Computed properties of Zr6Al2P (P-62m)

The starting structure is a calculated one from the Alexandria database (agm003268439).

How was it computed?
Our DFT code relaxed the cell in r2SCAN, with our DFT code's soft PAW datasets, plane waves to 500 eV, Gaussian smearing of 0.1 eV. That geometry also served for the hybrid HSE06 (our DFT code). A copy was also relaxed with PBEsol (our DFT code) and the machine-learned potential MACE-MPA-0.

Computing times, on virtual CPUs of a shared AMD EPYC server
Method | k-points | One run
r2SCAN (our DFT code) | 5×5×8 | 47 s on 1 CPU
r2SCAN (VASP) | 5×5×8 | not given
PBEsol (our DFT code) | 5×5×8 | 29 s on 1 CPU
MS-B86bl (VASP) | 5×5×8 | not given
r2SCAN (VASP, second run) | 5×5×8 | not given
HSE06 (our DFT code) | 5×5×8 | 2.8 min on 4 CPUs
MACE-MPA-0 | n/a | under 1 s on 1 CPU
One run is the wall time to compute the 9-atom cell from scratch, at fixed geometry with those k-points, plus any analysis of its bands, orbitals and charges, which differs between methods.

The formation energy's elemental references include orthorhombic P. HSE06 tends to make a metal's bands too wide and its moments too large, so a GGA is often nearer to measurement. The density of states is a broadened average over interpolated bands, and can be 20% or more from the value at the Fermi level itself.

Where are the atoms?
Hexagonal, P-62m (No. 189), with a = 7.587 Å, c = 3.697 Å
Al 2c (1/3, 2/3, 0)
P 1b (0, 0, 1/2)
Zr 3f (0, 0.7466, 0), 3g (0, 0.3956, 1/2)

What does the calculation predict?
Property | r2SCAN | HSE06 | PBEsol | MACE-MPA-0
Formation energy (eV/atom) | −0.682 | n/a | −0.641 | −0.620
Volume per atom (Å³) | 20.48 | n/a | 19.87 | 19.96
Bulk modulus (GPa) | n/a | n/a | 119 | 105
Density of states at E_F (states/eV per atom) | 0.88 | 0.62 | 1.04 | n/a
Shear modulus (GPa) | n/a | n/a | 58 | 50
Debye temperature from elasticity (K) | n/a | n/a | 384 | 359
Highest phonon at Γ (cm⁻¹) | n/a | n/a | 373 | 258

It has no band gap in r2SCAN, and the states at the Fermi level are mainly Zr d. It has none in HSE06 either.

What is known of its stability?
At 0 K, PBEsol finds no imaginary vibration at the zone centre, though MACE-MPA-0 finds it unstable, with imaginary vibration in a supercell of 18 atoms (down to 64i cm⁻¹).